Relaxed structures: InNbO4

Shear strain was applied to InNbO4 between [001] and [010]. The strain is the decrease of the right angle between them, in hundredths of a radian. Only the atoms relaxed in the strained cells.

InNbO4 (P2/c), +1.8% shear strain between [001] and [010], relaxed in PBE (VASP):
{"group": "P-1", "cell": {"a": 4.896, "b": 5.202, "c": 5.875, "alpha": 88.97, "beta": 89.98, "gamma": 88.95}, "sites": [["In", "2i", 0.4979, 0.7512, 0.3193], ["Nb", "2i", 0.0031, 0.7509, 0.8238], ["O", "2i", 0.2122, 0.5616, 0.104], ["O", "2i", 0.2137, 0.0617, 0.8975], ["O", "2i", 0.2578, 0.0999, 0.3792], ["O", "2i", 0.2598, 0.6005, 0.6223]]}

InNbO4 (P2/c), +3.6% shear strain between [001] and [010], relaxed in PBE (VASP):
{"group": "P-1", "cell": {"a": 4.896, "b": 5.203, "c": 5.875, "alpha": 87.94, "beta": 89.96, "gamma": 88.95}, "sites": [["In", "2i", 0.4958, 0.7524, 0.3189], ["Nb", "2i", 0.0062, 0.7518, 0.8234], ["O", "2i", 0.2114, 0.5613, 0.1046], ["O", "2i", 0.2144, 0.0615, 0.8983], ["O", "2i", 0.2569, 0.0993, 0.38], ["O", "2i", 0.2608, 0.6005, 0.6228]]}

InNbO4 (P2/c), +5.4% shear strain between [001] and [010], relaxed in PBE (VASP):
{"group": "P-1", "cell": {"a": 4.896, "b": 5.204, "c": 5.877, "alpha": 86.91, "beta": 89.94, "gamma": 88.95}, "sites": [["In", "2i", 0.4935, 0.7537, 0.318], ["Nb", "2i", 0.0094, 0.7527, 0.8225], ["O", "2i", 0.2105, 0.5608, 0.1052], ["O", "2i", 0.2152, 0.061, 0.8992], ["O", "2i", 0.256, 0.0986, 0.3809], ["O", "2i", 0.2619, 0.6003, 0.6233]]}
